Hexagonal MoRuB2 from first principles

This crystal was modelled from MoRuC2 (P-6m2; itself made from MoN by substitution) by replacing C by B.

Structure relaxed by PBEsol in the program VASP. Relaxed separately: the machine-learned potential MACE-MPA-0.

Computing times, on virtual CPUs of a shared server
Method | k-points | One run
PBEsol (VASP) | 15×15×7 | not given
r2SCAN (GPAW) | 15×15×7 | 2 min on 2 CPUs
MACE-MPA-0 | n/a | under 1 s on 1 CPU
One run is the wall time to compute the 4-atom cell from scratch, at fixed geometry with those k-points, plus any analysis of its bands, orbitals and charges, which differs between methods.

The plasma energy is the unscreened one, from the bands' slopes on the Fermi surface, which was sampled on a fine grid of its own, and not on the k-mesh. It is not the plasmon's energy, which is shifted by transitions between bands. Among metals that have been measured, Drude fits to optical data mostly come within 10% of such values for simple and noble metals. They are up to about 40% lower for transition metals and their compounds, and lower still for strongly correlated ones. The mean over directions is a root mean square. The product ρλ of resistivity and mean free path follows from the Fermi surface alone, which was sampled on a fine grid of its own, and not on the k-mesh. It assumes one mean free path λ for all electrons, and gives neither ρ nor λ by itself. The smaller it is, the less resistivity a thin film's or wire's surfaces add. As a guide to real films it is rough: among metals that have been measured, fits to resistivity against thickness match it for some, and are larger for most, at times tenfold. The mean over directions is a harmonic one, and can be far from the value in any one direction: here the values in the basal plane and along c differ by a factor of up to 1.7.

The crystal is hexagonal (P-6m2). Its primitive cell in extended XYZ format, in Å:
4
Lattice="2.8667 0 0 -1.4334 2.4827 0 0 0 5.908" pbc="T T T"
B 1.433 0.828 1.386
B 1.433 0.828 4.522
Mo 0 0 2.954
Ru 0 0 0

Property | Method and value
Formation energy (eV/atom) | PBEsol gives −0.207, MACE-MPA-0 gives −0.203
Volume per atom (Å³) | PBEsol gives 10.51, MACE-MPA-0 gives 10.69
Drude plasma energy (mean over directions), in eV | PBEsol gives 4.79
Resistivity times mean free path, ρλ (mean over directions), in 10⁻¹⁶ Ω m² | PBEsol gives 12.43

It has no band gap in PBEsol, and the states at the Fermi level are mainly Mo d and Ru d.

At 0 K, PBEsol finds no imaginary vibration at the zone centre.